Relaxed structures: HgGe2O5

In HgGe2O5, every Hg atom was replaced by Mg, Ca or Mn. Each began in the structure of HgGe2O5, and the atoms and the lattice relaxed within its symmetry.

MgGe2O5 (P-1), relaxed in PBEsol (VASP):
{"group": "P-1", "cell": {"a": 5.092, "b": 5.501, "c": 6.741, "alpha": 105.99, "beta": 97.22, "gamma": 111.96}, "sites": [["Ge", "1a", 0, 0, 0], ["Ge", "1b", 0, 0, 0.5], ["Ge", "2i", 0.3109, 0.6822, 0.7612], ["Mg", "2i", 0.3637, 0.7318, 0.2602], ["O", "2i", 0.0099, 0.3567, 0.1494], ["O", "2i", 0.129, 0.9594, 0.2516], ["O", "2i", 0.2836, 0.8552, 0.5754], ["O", "2i", 0.3148, 0.3612, 0.6247], ["O", "2i", 0.4089, 0.1948, 0.9995]]}

CaGe2O5 (P-1), relaxed in r2SCAN (VASP):
{"group": "P-1", "cell": {"a": 5.431, "b": 5.55, "c": 6.891, "alpha": 105.24, "beta": 101.82, "gamma": 106.84}, "sites": [["Ca", "2i", 0.3396, 0.681, 0.2296], ["Ge", "1a", 0, 0, 0], ["Ge", "1b", 0, 0, 0.5], ["Ge", "2i", 0.3109, 0.6805, 0.7414], ["O", "2i", 0.0676, 0.9296, 0.2456], ["O", "2i", 0.0777, 0.6849, 0.8844], ["O", "2i", 0.26, 0.3568, 0.5809], ["O", "2i", 0.2995, 0.8862, 0.5881], ["O", "2i", 0.3784, 0.2339, 0.0651]]}

MnGe2O5 (P-1), spin-polarized, not the ground state, relaxed in PBEsol (VASP):
{"group": "P-1", "cell": {"a": 5.186, "b": 5.526, "c": 6.84, "alpha": 105.84, "beta": 99.61, "gamma": 109.51}, "sites": [["Ge", "1a", 0, 0, 0], ["Ge", "1b", 0, 0, 0.5], ["Ge", "2i", 0.3121, 0.6796, 0.7561], ["Mn", "2i", 0.3478, 0.7144, 0.2431], ["O", "2i", 0.0167, 0.6535, 0.8599], ["O", "2i", 0.1137, 0.9536, 0.2532], ["O", "2i", 0.283, 0.8552, 0.5768], ["O", "2i", 0.3061, 0.3551, 0.6207], ["O", "2i", 0.393, 0.1981, 0.017]]}

MnGe2O5 (P-1), held on the lattice of HgGe2O5, spin-polarized, relaxed in r2SCAN (VASP):
{"group": "P-1", "cell": {"a": 5.467, "b": 5.556, "c": 7.077, "alpha": 105.36, "beta": 104.31, "gamma": 104.78}, "sites": [["Ge", "1a", 0, 0, 0], ["Ge", "1b", 0, 0, 0.5], ["Ge", "2i", 0.3209, 0.6533, 0.7462], ["Mn", "2i", 0.2847, 0.6639, 0.237], ["O", "2i", 0.0838, 0.9433, 0.253], ["O", "2i", 0.1061, 0.6826, 0.8979], ["O", "2i", 0.2412, 0.7983, 0.5557], ["O", "2i", 0.3071, 0.3218, 0.6295], ["O", "2i", 0.3495, 0.2445, 0.0796]]}

MnGe2O5 (P-1), held on the lattice of HgGe2O5, spin-polarized, relaxed in PBEsol (VASP):
{"group": "P-1", "cell": {"a": 5.462, "b": 5.559, "c": 7.093, "alpha": 105.46, "beta": 104.49, "gamma": 104.71}, "sites": [["Ge", "1a", 0, 0, 0], ["Ge", "1b", 0, 0, 0.5], ["Ge", "2i", 0.3196, 0.6515, 0.7467], ["Mn", "2i", 0.2822, 0.6629, 0.2389], ["O", "2i", 0.0891, 0.9427, 0.2541], ["O", "2i", 0.1008, 0.6785, 0.896], ["O", "2i", 0.2354, 0.7903, 0.5519], ["O", "2i", 0.3135, 0.3199, 0.6335], ["O", "2i", 0.3502, 0.2421, 0.0756]]}
